Relaxed structures: LaNiIn

Films of LaNiIn with (10-10) faces were cut to different thicknesses. Each has the bulk's composition, and bare surfaces. The in-plane lattice was held at the bulk's, and all atoms relaxed.

The (10-10) surface of LaNiIn (P-62m), 6.4 Å film, relaxed in r2SCAN:
9
Lattice="4.1091 0 0 0 7.5159 0 0 0 18.342" pbc="T T F"
La 0 2.096 6.64
Ni 2.055 0.052 7.373
In 2.055 4.744 7.473
In 2.055 2.019 9.171
Ni 0 3.665 9.171
La 0 6.837 9.171
In 2.055 4.744 10.869
Ni 2.055 0.052 10.969
La 0 2.096 11.702

The (10-10) surface of LaNiIn (P-62m), 6.4 Å film, relaxed in PBEsol:
9
Lattice="4.081 0 0 0 7.4005 0 0 0 18.342" pbc="T T F"
La 0 2.032 6.665
Ni 2.04 0.053 7.369
In 2.04 4.676 7.477
In 2.04 1.995 9.171
Ni 0 3.637 9.171
La 0 6.75 9.171
In 2.04 4.676 10.865
Ni 2.04 0.053 10.973
La 0 2.032 11.677

The (10-10) surface of LaNiIn (P-62m), 12.8 Å film, relaxed in r2SCAN:
18
Lattice="4.1091 0 0 0 7.5159 0 0 0 24.751" pbc="T T F"
La 0 2.134 6.632
Ni 2.055 0.066 7.344
In 2.055 4.764 7.363
Ni 0 3.688 9.057
La 0 6.865 9.112
In 2.055 1.974 9.211
In 2.055 4.644 10.631
Ni 2.055 7.5 11.295
La 0 2.186 11.88
La 0 5.944 12.871
Ni 2.055 3.742 13.456
In 2.055 0.886 14.12
In 2.055 5.732 15.54
La 0 3.107 15.639
Ni 0 7.446 15.694
In 2.055 1.007 17.388
Ni 2.055 3.824 17.407
La 0 5.892 18.119

The (10-10) surface of LaNiIn (P-62m), 12.8 Å film, relaxed in PBEsol:
18
Lattice="4.081 0 0 0 7.4005 0 0 0 24.751" pbc="T T F"
La 0 2.049 6.702
Ni 2.04 0.07 7.39
In 2.04 4.688 7.418
Ni 0 3.648 9.103
La 0 6.761 9.164
In 2.04 1.94 9.259
In 2.04 4.588 10.675
Ni 2.04 7.39 11.319
La 0 2.167 11.88
La 0 5.867 12.871
Ni 2.04 3.69 13.432
In 2.04 0.888 14.076
In 2.04 5.641 15.492
La 0 3.061 15.587
Ni 0 7.349 15.648
In 2.04 0.988 17.333
Ni 2.04 3.77 17.361
La 0 5.749 18.049

The (10-10) surface of LaNiIn (P-62m), 19.2 Å film, relaxed in r2SCAN:
27
Lattice="4.1091 0 0 0 7.5159 0 0 0 31.16" pbc="T T F"
La 0 2.129 6.58
Ni 2.055 0.079 7.286
In 2.055 4.769 7.301
Ni 0 3.694 9.008
La 0 6.871 9.062
In 2.055 1.979 9.162
In 2.055 4.66 10.585
Ni 2.055 7.497 11.253
La 0 2.193 11.823
La 0 5.939 12.854
Ni 2.055 3.753 13.417
In 2.055 0.879 14.02
La 0 3.121 15.58
In 2.055 5.709 15.58
Ni 0 7.509 15.58
In 2.055 0.879 17.14
Ni 2.055 3.753 17.743
La 0 5.939 18.306
La 0 2.193 19.337
Ni 2.055 7.497 19.907
In 2.055 4.66 20.575
In 2.055 1.979 21.998
La 0 6.871 22.098
Ni 0 3.694 22.152
Ni 2.055 0.079 23.874
In 2.055 4.769 23.859
La 0 2.129 24.58

The (10-10) surface of LaNiIn (P-62m), 19.2 Å film, relaxed in PBEsol:
27
Lattice="4.081 0 0 0 7.4005 0 0 0 31.16" pbc="T T F"
La 0 2.045 6.705
Ni 2.04 0.073 7.388
In 2.04 4.691 7.413
Ni 0 3.651 9.104
La 0 6.765 9.169
In 2.04 1.942 9.262
In 2.04 4.598 10.68
Ni 2.04 7.386 11.322
La 0 2.171 11.874
La 0 5.858 12.902
Ni 2.04 3.701 13.447
In 2.04 0.883 14.031
La 0 3.073 15.58
In 2.04 5.61 15.58
Ni 0 7.398 15.58
In 2.04 0.883 17.129
Ni 2.04 3.701 17.713
La 0 5.858 18.258
La 0 2.171 19.286
Ni 2.04 7.386 19.838
In 2.04 4.598 20.48
In 2.04 1.942 21.898
La 0 6.765 21.991
Ni 0 3.651 22.056
In 2.04 4.691 23.747
Ni 2.04 0.073 23.772
La 0 2.045 24.455
